Relaxed structures: Al4P3As

In strained Al4P3As, one P atom in 12 (site 2 of 2) was replaced by C, Ge or Se. All runs used one cell of 32 atoms, in which the atoms and the lattice normal to the strained plane relaxed.

C substituting for P (site 2 of 2) in Al4P3As (P-4m2), under +1.5% of biaxial strain in the (001) plane, 1 in 12, relaxed in PBE (GPAW):
32
Lattice="0 7.9865 0 -7.9865 0 0 3.9932 3.9932 10.7209" pbc="T T T"
P -7.953 0.049 0.064
P -4.027 0.049 0.064
P -7.953 3.944 0.064
P -4.027 3.944 0.064
Al -4.033 5.99 1.318
Al 0.039 5.99 1.318
Al -4.27 1.997 1.513
Al 0.277 1.997 1.513
C -5.99 1.997 2.612
P -1.997 1.997 2.576
P -1.997 5.99 2.629
P -5.99 5.99 2.687
Al -5.99 3.707 3.709
Al -5.99 8.273 3.709
Al -1.997 3.958 3.927
Al -1.997 8.022 3.927
As -4.056 3.96 5.3
As 0.063 3.96 5.3
As -4.056 8.02 5.3
As 0.063 8.02 5.3
Al -4.032 5.99 6.708
Al 0.038 5.99 6.708
Al -4.01 9.983 6.79
Al 0.017 9.983 6.79
P -1.997 5.99 8.02
P 1.997 5.99 8.101
P -1.997 9.983 8.097
P 1.997 9.983 8.178
Al -1.997 4.007 9.41
Al -1.997 7.972 9.41
Al 1.997 4.031 9.493
Al 1.997 7.949 9.493

Ge substituting for P (site 2 of 2) in Al4P3As (P-4m2), under +1.5% of biaxial strain in the (001) plane, 1 in 12, spin-polarized, relaxed in PBE (GPAW):
32
Lattice="0 7.9865 0 -7.9865 0 0 3.9932 3.9932 11.1063" pbc="T T T"
Al -3.954 1.997 1.278
Al -0.039 1.997 1.278
Al -3.986 5.99 1.362
Al -0.007 5.99 1.362
Ge -5.99 1.997 2.735
P -1.997 1.997 2.719
P -5.99 5.99 2.722
P -1.997 5.99 2.72
Al -1.997 3.999 4.074
Al -1.997 7.981 4.074
Al -5.99 4.043 4.166
Al -5.99 7.937 4.166
As -3.964 4.019 5.58
As -0.029 4.019 5.58
As -3.964 7.961 5.58
As -0.029 7.961 5.58
Al -3.978 9.983 7.008
Al -0.016 9.983 7.008
Al -3.966 5.99 7.07
Al -0.027 5.99 7.07
P 1.997 9.983 8.324
P -1.997 5.99 8.446
P 1.997 5.99 8.386
P -1.997 9.983 8.384
Al 1.997 3.965 9.704
Al 1.997 8.014 9.704
Al -1.997 3.978 9.762
Al -1.997 8.002 9.762
P 0.024 8.013 11.077
P 3.97 8.013 11.077
P 0.024 11.953 11.077
P 3.97 11.953 11.077

Se substituting for P (site 2 of 2) in Al4P3As (P-4m2), under +1.5% of biaxial strain in the (001) plane, 1 in 12, relaxed in PBE (GPAW):
32
Lattice="0 7.9865 0 -7.9865 0 0 3.9932 3.9932 10.9463" pbc="T T T"
Al -3.861 1.997 1.253
Al -0.133 1.997 1.253
Al -3.982 5.99 1.332
Al -0.011 5.99 1.332
Se -5.99 1.997 2.682
P -1.997 1.997 2.716
P -5.99 5.99 2.651
P -1.997 5.99 2.677
Al -1.997 4.009 4.024
Al -1.997 7.971 4.024
Al -5.99 4.123 4.11
Al -5.99 7.857 4.11
As -3.977 3.991 5.486
As -0.016 3.991 5.486
As -3.977 7.989 5.486
As -0.016 7.989 5.486
Al -3.996 5.99 6.934
Al 0.002 5.99 6.934
Al -3.996 9.983 6.937
Al 0.003 9.983 6.937
P -1.997 5.99 8.265
P 1.997 5.99 8.26
P -1.997 9.983 8.263
P 1.997 9.983 8.27
Al -1.997 3.991 9.596
Al 1.997 4.002 9.597
Al -1.997 7.988 9.596
Al 1.997 7.978 9.597
P -3.992 7.996 10.935
P -0.001 7.996 10.935
P -3.992 11.97 10.935
P -0.001 11.97 10.935
